Tm3Co2Si3 (Cmcm)

The starting structure is Materials Project mp-1207965.

VASP relaxed the atoms and the lattice in PBE, with PBE PAW potentials (Si, Co, Tm_3), a 520 eV cutoff, Gaussian smearing of 0.1 eV and 7×7×2 k-points along the computed cell's own vectors. The spins are collinear and spin–orbit coupling is left out, so no moment has an orbital part. An atom's moment is the part within a sphere round it, so the atoms' moments needn't add up to the cell's. In a test, a search of spin orders like the one below ended with antiparallel spins for three in four known antiferromagnets, and with parallel ones for seven in eight ferromagnets.

Computing times, on virtual CPUs of a shared server
Method | k-points | Work | Runs | Total CPU time
PBE (VASP) | 7×7×2 | 1 cell of 16 atoms, relaxed | 4 | 3.3 h
A total includes any relaxation, mostly from another method's geometry, and further runs for band edges, spin states, other properties or references, whose cells and meshes can differ.

The 4f electrons of Tm are frozen in the core, as in Tm³⁺, so no computed moment includes theirs. By Hund's rules the free ion has 7 μB, from spin and orbit together, and a crystal's field can lower that. The PBE formation energy is against the pure elements, each relaxed by the same method, and has no fitted corrections. In a test on known compounds, such values lay typically 0.05 eV per atom from measured enthalpies, and over 0.18 in one case of ten. It doesn't show whether the crystal is stable against other compounds.

The crystal is orthorhombic (Cmcm). Its 16-atom cell in extended XYZ format, in Å:
16
Lattice="2.0323 -5.1303 0 2.0323 5.1303 0 0 0 13.4101" pbc="T T T"
Si 2.032 1.723 3.353
Si 2.032 -1.723 10.058
Si 2.032 -1.209 0.534
Si 2.032 1.209 12.876
Si 2.032 1.209 7.239
Si 2.032 -1.209 6.171
Co 2.032 -2.938 7.793
Co 2.032 2.938 5.617
Co 2.032 2.938 1.088
Co 2.032 -2.938 12.322
Tm 2.032 -1.418 3.353
Tm 2.032 1.418 10.058
Tm 2.032 -4.295 1.504
Tm 2.032 4.295 11.906
Tm 2.032 4.295 8.21
Tm 2.032 -4.295 5.201

Spin moments in μB, without the 4f electrons of Tm, in the same order of atoms:
PBE: 0.00 0.00 0.00 0.00 0.00 0.00 0.00 0.00 0.00 0.00 0.00 0.00 0.00 0.00 0.00 0.00

Property | Method and value
Net spin moment of the 16-atom cell, without the 4f electrons of Tm | PBE gives 0.01 μB
Formation energy | PBE gives −0.773 eV/atom
Volume | PBE gives 17.48 Å³ per atom

In PBE the state given has no atom with a moment of 0.1 μB or more, and no gap or one of under 0.1 eV. Its spins started with sizes of 2.5 μB on Co. The crystal was first relaxed from a start with parallel spins, and two other patterns of signs were then tried at that geometry. The first state is the one given. The nearest other had antiparallel spins that cancel, and lay within 1 meV per atom of Co of it, above or below. So small a difference leaves the true order open. The relaxation kept the symmetry of the atoms and their starting spins. Any distortions of under 0.02 Å were then averaged out.